Magnetic moments of TmEu2Fe6Sn5 (Immm)

The starting structure is that of Tm3Co6Sn5 (Immm), with the Tm on one of its sites replaced by Eu, and Co replaced by Fe.

Method
VASP relaxed the atoms and the lattice in PBE+U, with PBE PAW potentials (Fe_pv, Sn_d, Eu, Tm_3), a 520 eV cutoff, Gaussian smearing of 0.1 eV, U = 6 eV on Eu f and 6×6×6 k-points along the computed cell's own vectors. The spins are collinear and spin–orbit coupling is left out, so no moment has an orbital part. An atom's moment is the part within a sphere round it, so the atoms' moments needn't add up to the cell's. In a test, such moments on V to Ni lay typically 0.2 to 0.4 μB from measured ordered moments. In a test, a search of spin orders like the one below ended with antiparallel spins for three in four known antiferromagnets, and with parallel ones for seven in eight ferromagnets.

Computing times, on virtual CPUs of a shared Intel Xeon server
Method | k-points | Work | Runs | Total CPU time
PBE+U (VASP) | 6×6×6 | 1 cell of 14 atoms, relaxed | 6 | 72 h
A total includes any relaxation, mostly from another method's geometry, and further runs for band edges, spin states, other properties or references, whose cells and meshes can differ.

The 4f electrons of Tm are frozen in the core, as in Tm³⁺, so no computed moment includes theirs. By Hund's rules the free ion has 7 μB, from spin and orbit together, and a crystal's field can lower that. The PBE+U formation energy is against the pure elements, each relaxed by the same method, and has no fitted corrections. In a test on known compounds, such values lay typically 0.05 eV per atom from measured enthalpies, and over 0.18 in one case of ten. It doesn't show whether the crystal is stable against other compounds.

Structure
The crystal is orthorhombic (Immm). Its 14-atom cell in extended XYZ format, in Å:
14
Lattice="4.4233 0 0 -2.2116 5.0662 6.3265 2.2116 -5.0662 6.3265" pbc="T T T"
Fe 0 2.018 6.327
Fe 4.423 -2.018 6.327
Fe 2.212 -2.375 7.528
Fe 2.212 2.375 5.125
Fe 2.212 2.375 7.528
Fe 2.212 -2.375 5.125
Sn 2.212 -1.613 10.443
Sn 2.212 1.613 2.21
Sn 2.212 1.613 10.443
Sn 2.212 -1.613 2.21
Sn 2.212 0 6.327
Eu 0 0 3.91
Eu 0 0 8.743
Tm 0 0 0

Spin moments in μB, without the 4f electrons of Tm, in the same order of atoms:
PBE+U: −2.48 −2.48 −2.17 −2.17 −2.17 −2.17 0.07 0.07 0.07 0.07 0.06 6.75 6.75 0.24

Results
Property | Method and value
Net spin moment of the 14-atom cell, without the 4f electrons of Tm | PBE+U gives 1.54 μB
Formation energy | PBE+U gives −0.164 eV/atom
Volume | PBE+U gives 20.25 Å³ per atom

In PBE+U the state given has antiparallel spins that don't cancel, and no gap or one of under 0.1 eV. Its spins started with sizes of 3 μB on Fe and 7 μB on Eu. The crystal was first relaxed from a start with the spin of Eu opposed to those of the 3d metals, and two other patterns of signs were then tried at that geometry. The first state is the one given. The nearest other had parallel spins, with a net moment of 26.56 μB for this cell, and lay 38 meV per atom of Eu or Fe above it. An order that wasn't tried may lie lower. The relaxation kept the symmetry of the atoms and their starting spins. Any distortions of under 0.02 Å were then averaged out.